Relaxed structures: RuGaF6

In RuGaF6, every F atom was replaced by H or Cl. Each began in the structure of RuGaF6, and the atoms and the lattice relaxed within its symmetry.

RuGaF6 (R-3), spin-polarized, relaxed in r2SCAN+D3(BJ):
{"group": "R-3", "cell": {"a": 4.915, "c": 13.42}, "sites": [["F", "18f", 0.0108, 0.6516, 0.7474], ["Ga", "3a", 0, 0, 0], ["Ru", "3b", 0, 0, 0.5]]}

RuGaF6 (R-3), spin-polarized, relaxed in HSE06:
{"group": "R-3", "cell": {"a": 5.084, "c": 13.373}, "sites": [["F", "18f", 0.0094, 0.3832, 0.7477], ["Ga", "3a", 0, 0, 0], ["Ru", "3b", 0, 0, 0.5]]}

RuGaH6 (R-3), spin-polarized, unstable to distortion according to a learned potential, relaxed in PBEsol (doubtful: two programs disagree under PBEsol):
{"group": "R-3", "cell": {"a": 4.142, "c": 11.586}, "sites": [["Ga", "3a", 0, 0, 0], ["H", "18f", 0.0018, 0.3049, 0.2453], ["Ru", "3b", 0, 0, 0.5]]}

RuGaH6 (R-3), spin-polarized, unstable to distortion according to a learned potential, relaxed in HSE06 (doubtful: it relaxed to a cell whose proportions differ from the given one's by over 8%):
{"group": "R-3", "cell": {"a": 4.559, "c": 11.054}, "sites": [["Ga", "3a", 0, 0, 0], ["H", "18f", 0.0042, 0.6396, 0.7568], ["Ru", "3b", 0, 0, 0.5]]}

RuGaCl6 (R-3), spin-polarized, relaxed in PBEsol:
{"group": "R-3", "cell": {"a": 5.923, "c": 15.927}, "sites": [["Cl", "18f", 0.0009, 0.3253, 0.5831], ["Ga", "3a", 0, 0, 0], ["Ru", "3b", 0, 0, 0.5]]}

RuGaCl6 (R-3), spin-polarized, relaxed in r2SCAN+D3(BJ):
{"group": "R-3", "cell": {"a": 5.941, "c": 16.039}, "sites": [["Cl", "18f", 0.0033, 0.6736, 0.5835], ["Ga", "3a", 0, 0, 0], ["Ru", "3b", 0, 0, 0.5]]}
